Computed properties of TaW2MoN4 (P3m1)

The starting structure is that of MoN (P6_3/mmc), with 1/2 of the Mo replaced by W and 1/4 of the Mo replaced by Ta in one ordered arrangement.

How was it computed?
PBE: plane-wave DFT, gave the structure
PET-MAD-S 1.6: machine-learned potential, relaxed for itself

Computing times, on virtual CPUs of a shared Intel Xeon (Granite Rapids) server
Method | k-points | One run
PBE | 14×14×3 | 47 s on 1 CPU
r2SCAN | 14×14×3 | 51 s on 1 CPU
PET-MAD-S 1.6 | n/a | under 1 s on 1 CPU
One run is the wall time to compute the 8-atom cell from scratch, at fixed geometry with those k-points, plus any analysis of its bands, orbitals and charges, which differs between methods.

The density of states is a broadened average over interpolated bands, and can be 20% or more from the value at the Fermi level itself.

What does the calculation predict?
Property | Method and value
Formation energy (eV/atom) | PBE gives −0.412, PET-MAD-S 1.6 gives −0.527
Volume per atom (Å³) | PBE gives 10.37, PET-MAD-S 1.6 gives 10.24
Bulk modulus (GPa) | PBE gives 354, PET-MAD-S 1.6 gives 296
Density of states at E_F (states/eV per atom) | PBE gives 0.33
Shear modulus (GPa) | PBE gives 219, PET-MAD-S 1.6 gives 171
Highest phonon at Γ (cm⁻¹) | PBE gives 572, PET-MAD-S 1.6 gives 563

It has no band gap in PBE, and the states at the Fermi level are mainly W d and Mo d.

What is known of its stability?
At 0 K, PBE finds no imaginary vibration at the zone centre, though PET-MAD-S 1.6 finds it unstable, with imaginary vibration in a supercell of 32 atoms (down to 119i cm⁻¹).

Where are the atoms?
The crystal is trigonal (P3m1). Its primitive cell in extended XYZ format, in Å:
8
Lattice="2.8693 0 0 -1.4347 2.4849 0 0 0 11.632" pbc="T T T"
N 0 1.657 4.304
N 1.435 0.828 7.291
N 1.435 0.828 10.097
N 0 1.657 1.556
Mo 0 0 8.705
Ta 0 0 11.617
W 0 0 2.931
W 0 0 5.842